Trigonal MnCoC2O6 from first principles

MnCoC2O6 was derived from FeCO3 (R-3c) by making a 1 + 1 superlattice of Fe and Mn (0001) planes, then replacing Fe by Co.

How was it computed?
We optimised the atoms and lattice with plane-wave PBEsol, keeping the symmetry. We then ran the hybrid HSE03 on the result. For comparison we relaxed it with the machine-learned potential PET-OMat-S.

Computing times, on virtual CPUs of a shared Intel Xeon (Granite Rapids) server
Method | k-points | One run
PBEsol | 6×6×6 | 74 s on 1 CPU
r2SCAN+rVV10 | 6×6×6 | 2.5 min on 1 CPU
HSE03 | 3×3×3 | 2.9 min on 1 CPU
PET-OMat-S | n/a | under 1 s on 1 CPU
One run is the wall time to compute the 10-atom cell from scratch, at fixed geometry with those k-points, plus any analysis of its bands, orbitals and charges, which differs between methods.

The formation energy's elemental references include diamond-cubic C and antiferromagnetic fcc Mn. Bulk MnCoC2O6 was computed with one antiparallel order, which can lower its symmetry. At its relaxed geometry under PBEsol, the parallel order ends about 65 meV per magnetic atom higher, and no other order was tried.

Where are the atoms?
The crystal is trigonal (R-3). Its primitive cell in extended XYZ format, in Å:
10
Lattice="4.6763 0 0 -2.3382 4.0498 0 -2.3382 1.3499 5.0053" pbc="T T T"
C -2.338 4.05 3.713
C 2.338 1.35 1.292
O 1.047 4.032 3.719
O 0.63 1.127 3.719
O 1.677 2.459 1.286
O -1.677 2.941 3.719
O -1.047 1.368 1.286
O -0.63 4.273 1.286
Mn 0 0 0
Co 0 2.7 2.503

What is known of its stability?
At 0 K, PBEsol finds no imaginary vibration at the zone centre.

What does the calculation predict?
Property | PBEsol | HSE03 | PET-OMat-S
Band gap (eV) | 0.00 | 3.60 | n/a
Formation energy (eV/atom) | −1.291 | n/a | n/a
Spin moment per atom (μB) | 0.20 | 0.20 | n/a
Volume per atom (Å³) | 9.48 | n/a | 10.21

It has no band gap in PBEsol.